Relaxed structures: BiRuO3

In BiRuO3, one Bi atom in 6 was replaced by Sn or Pb. All runs used one cell of 30 atoms, in which the atoms and the lattice relaxed.

Sn substituting for Bi in BiRuO3 (R3c), 1 in 6, relaxed in r2SCAN (VASP):
30
Lattice="-5.7393 0 0 2.8697 -4.9704 0 0 0 12.5137" pbc="T T T"
Ru 0 -3.314 0.766
O 1.319 -4.682 1.592
O -1.845 -3.771 1.592
O 0.526 -1.487 1.592
Bi -2.87 -1.657 1.804
Ru 0 0 2.933
O -3.437 -3.116 3.639
O -1.322 -1.418 3.639
O -3.85 -0.436 3.639
Bi 0 -3.314 3.869
Ru -2.87 -1.657 4.914
O 0.687 -4.827 5.699
O -1.654 -3.152 5.699
O 0.967 -1.962 5.699
Sn 0 0 6.046
Ru 0 -3.314 6.946
O -1.324 -4.73 7.703
O 1.889 -3.752 7.703
O -0.565 -1.458 7.703
Bi -2.87 -1.657 7.981
Ru 0 0 9.036
O -2.327 -3.158 9.856
O -4.441 -1.376 9.856
O -1.84 -0.436 9.856
Bi 0 -3.314 10.151
Ru -2.87 -1.657 11.128
O -0.527 -4.82 11.985
O 1.568 -3.016 11.985
O -1.041 -2.104 11.985
Bi 0 0 12.296

Pb substituting for Bi in BiRuO3 (R3c), 1 in 6, relaxed in r2SCAN (VASP):
30
Lattice="-5.7105 0 0 2.8553 -4.9455 0 0 0 13.0394" pbc="T T T"
Ru 0 -3.297 0.671
O 1.281 -4.641 1.558
O -1.804 -3.735 1.558
O 0.523 -1.516 1.558
Bi -2.855 -1.648 1.939
Ru 0 0 2.834
O -3.366 -3.159 3.725
O -1.292 -1.335 3.725
O -3.908 -0.452 3.725
Bi 0 -3.297 4.133
Ru -2.855 -1.648 5.032
O 0.444 -4.804 5.915
O -1.527 -2.928 5.915
O 1.083 -2.159 5.915
Pb 0 0 6.217
Ru 0 -3.297 7.206
O -1.167 -4.555 8.293
O 1.673 -3.678 8.293
O -0.506 -1.657 8.293
Bi -2.855 -1.648 8.529
Ru 0 0 9.395
O -2.347 -3.166 10.315
O -4.424 -1.33 10.315
O -1.795 -0.449 10.315
Bi 0 -3.297 10.573
Ru -2.855 -1.648 11.603
O -0.527 -4.8 12.441
O 1.565 -3.001 12.441
O -1.038 -2.089 12.441
Bi 0 0 12.791
